Relaxed structures: ZrS2

In ZrS2, a fraction x of the Zr atoms was replaced by Hf. Every composition used one cell of 12 atoms with 4 of these sites, and the atoms and the lattice relaxed.

HfZr3S8 (P1), relaxed in PBEsol:
12
Lattice="6.3625 -0.005 -0.0011 0.001 0.0085 -6.0047 -0.0048 6.0819 -0.0086" pbc="T T T"
S 0.729 0.776 -5.483
S 2.439 3.831 -5.484
Zr 2.801 1.455 -4.311
Hf 0.381 4.512 -4.323
S 4.8 2.98 -3.435
S 4.758 6.011 -3.444
S 1.581 2.992 -2.596
S 1.578 6.018 -2.588
Zr 5.982 1.434 -1.695
Zr 3.565 4.477 -1.694
S 3.907 0.782 -0.527
S 5.63 3.821 -0.51

HfZrS4 (Pc), relaxed in PBEsol:
{"group": "Pc", "cell": {"a": 6.081, "b": 5.995, "c": 6.348, "beta": 90.19}, "sites": [["Hf", "2a", 0.7397, 0.28, 0.0604], ["S", "2a", 0.1266, 0.0878, 0.1139], ["S", "2a", 0.4917, 0.4318, 0.752], ["S", "2a", 0.6291, 0.0851, 0.384], ["S", "2a", 0.9876, 0.4291, 0.7485], ["Zr", "2a", 0.2373, 0.2823, 0.4412]]}

HfZrS4 (Pc), relaxed in r2SCAN:
{"group": "Pc", "cell": {"a": 6.167, "b": 6.079, "c": 6.402, "beta": 90.15}, "sites": [["Hf", "2a", 0.7416, 0.2775, 0.0584], ["S", "2a", 0.1243, 0.0865, 0.1167], ["S", "2a", 0.492, 0.4379, 0.7514], ["S", "2a", 0.6274, 0.0828, 0.3805], ["S", "2a", 0.9874, 0.4355, 0.7493], ["Zr", "2a", 0.2393, 0.2799, 0.4435]]}

Hf3ZrS8 (P1), relaxed in PBEsol:
12
Lattice="6.3351 -0.0057 0.001 -0.001 0.0098 -5.9868 -0.0055 6.0785 -0.0099" pbc="T T T"
S 0.729 0.78 -5.455
S 2.43 3.816 -5.481
Hf 2.795 1.468 -4.304
Hf 0.373 4.51 -4.315
S 4.761 2.98 -3.409
S 4.716 6.004 -3.426
S 1.591 2.988 -2.596
S 1.586 6.017 -2.595
Zr 5.96 1.432 -1.686
Hf 3.54 4.488 -1.682
S 3.887 0.767 -0.51
S 5.601 3.821 -0.519

HfS2 (Pca21), relaxed in PBEsol:
{"group": "Pca2_1", "cell": {"a": 6.321, "b": 5.978, "c": 6.077}, "sites": [["Hf", "4a", 0.0587, 0.7196, 0.7395], ["S", "4a", 0.1151, 0.9138, 0.1269], ["S", "4a", 0.2481, 0.4321, 0.9896]]}
